Relaxed structures: Y2Si2O7

The amount of Ga in Y2Si2O7 was varied, by putting it in place of one Si atom in cells of 33 and 22 atoms. In each cell the atoms and the lattice relaxed.

Ga substituting for Si in Y2Si2O7 (C2/m), 16.7% Ga, spin-polarized, relaxed in PBE (VASP):
33
Lattice="-3.3903 0 6.7199 5.5963 -4.5952 3.3731 5.5963 4.5952 3.3731" pbc="T T T"
O 1.951 0 2.544
O -0.555 0 4.085
O 4.35 0 4.153
O 4.999 -3.039 4.995
O 4.999 3.039 4.995
O 7.058 -1.362 5.128
O 7.058 1.362 5.128
O 2.193 -1.347 5.184
Si -1.749 0 5.23
O 2.193 1.347 5.184
Si 3.15 0 5.277
Si 7.954 0 5.266
Y 1.431 -2.794 6.733
Y 6.371 -2.809 6.715
O -0.942 0 6.675
O 3.928 0 6.731
O 8.674 0 6.73
Y 1.431 2.794 6.733
Y 6.371 2.809 6.715
Si -0.221 0 8.165
Si 4.68 0 8.19
O 0.723 -1.351 8.292
O 5.622 -1.357 8.314
Ga 9.661 0 8.307
O 0.723 1.351 8.292
O 5.622 1.357 8.314
O 2.904 -3.236 8.512
O 2.904 3.236 8.512
O 3.471 0 9.301
O 8.162 0 9.399
Y 2.202 -1.737 10.088
Y 2.202 1.737 10.088
O 5.833 0 10.939

Ga substituting for Si in Y2Si2O7 (C2/m), 25% Ga, spin-polarized, relaxed in PBE (VASP):
22
Lattice="1.491 0 6.7374 4.1534 -4.6089 -3.3535 4.1534 4.6089 -3.3535" pbc="T T T"
Si 6.635 0 -5.274
O 5.426 0 -4.15
Y 4.217 -1.809 -3.38
Y 4.217 1.809 -3.38
O 7.731 0 -2.537
O 3.422 -3.253 -1.819
O 3.422 3.253 -1.819
O 5.584 -1.354 -1.519
O 5.584 1.354 -1.519
Si 6.526 0 -1.415
O 2.46 0 -0.098
Y 4.832 -2.846 0.025
O 7.323 0 0.027
Y 4.832 2.846 0.025
Ga 3.319 0 1.561
O 4.291 -1.542 1.685
O 4.291 1.542 1.685
O 6.387 -3.252 1.757
O 6.387 3.252 1.757
O 1.838 0 2.656
O 4.404 0 4.117
Si 3.155 0 5.21
